Relaxed structures: Fe3AlO6

A uniaxial stress strained Fe3AlO6 along [0001]. Positive strain is tensile. The atoms and the rest of the lattice relaxed, so that the only stress is the imposed one.

Fe3AlO6 (R3), spin-polarized, relaxed in PBE (VASP):
{"group": "R3", "cell": {"a": 4.975, "c": 13.712}, "sites": [["Al", "3a", 0, 0, 0.3483], ["Fe", "3a", 0, 0, 0.139], ["Fe", "3a", 0, 0, 0.6484], ["Fe", "3a", 0, 0, 0.8579], ["O", "9b", 0.0018, 0.6985, 0.2542], ["O", "9b", 0.0282, 0.3453, 0.4146]]}

Fe3AlO6 (R3), -1.6% uniaxial strain along [0001], spin-polarized, relaxed in PBE (VASP):
{"group": "R3", "cell": {"a": 4.996, "c": 13.493}, "sites": [["Al", "3a", 0, 0, 0.3489], ["Fe", "3a", 0, 0, 0.1386], ["Fe", "3a", 0, 0, 0.6475], ["Fe", "3a", 0, 0, 0.8584], ["O", "9b", 0.0018, 0.6992, 0.254], ["O", "9b", 0.0285, 0.3456, 0.4148]]}

Fe3AlO6 (R3), -0.8% uniaxial strain along [0001], spin-polarized, relaxed in PBE (VASP):
{"group": "R3", "cell": {"a": 4.985, "c": 13.602}, "sites": [["Al", "3a", 0, 0, 0.3486], ["Fe", "3a", 0, 0, 0.1388], ["Fe", "3a", 0, 0, 0.648], ["Fe", "3a", 0, 0, 0.8582], ["O", "9b", 0.0018, 0.6989, 0.2541], ["O", "9b", 0.0283, 0.3454, 0.4147]]}

Fe3AlO6 (R3), +0.8% uniaxial strain along [0001], spin-polarized, relaxed in PBE (VASP):
{"group": "R3", "cell": {"a": 4.965, "c": 13.822}, "sites": [["Al", "3a", 0, 0, 0.652], ["Fe", "3a", 0, 0, 0.1422], ["Fe", "3a", 0, 0, 0.3512], ["Fe", "3a", 0, 0, 0.8609], ["O", "9b", 0.0119, 0.3613, 0.9189], ["O", "9b", 0.0315, 0.6685, 0.4123]]}

Fe3AlO6 (R3), +1.6% uniaxial strain along [0001], spin-polarized, relaxed in PBE (VASP):
{"group": "R3", "cell": {"a": 4.955, "c": 13.931}, "sites": [["Al", "3a", 0, 0, 0.3477], ["Fe", "3a", 0, 0, 0.1392], ["Fe", "3a", 0, 0, 0.6493], ["Fe", "3a", 0, 0, 0.8577], ["O", "9b", 0.0018, 0.6979, 0.2544], ["O", "9b", 0.0277, 0.3451, 0.4143]]}

Fe3AlO6 (R3), +1.6% uniaxial strain along [0001], other dimensions held, spin-polarized, relaxed in PBE (VASP):
{"group": "R3", "cell": {"a": 4.975, "c": 13.931}, "sites": [["Al", "3a", 0, 0, 0.6522], ["Fe", "3a", 0, 0, 0.1419], ["Fe", "3a", 0, 0, 0.3509], ["Fe", "3a", 0, 0, 0.8611], ["O", "9b", 0.0117, 0.3609, 0.919], ["O", "9b", 0.0313, 0.6684, 0.4122]]}
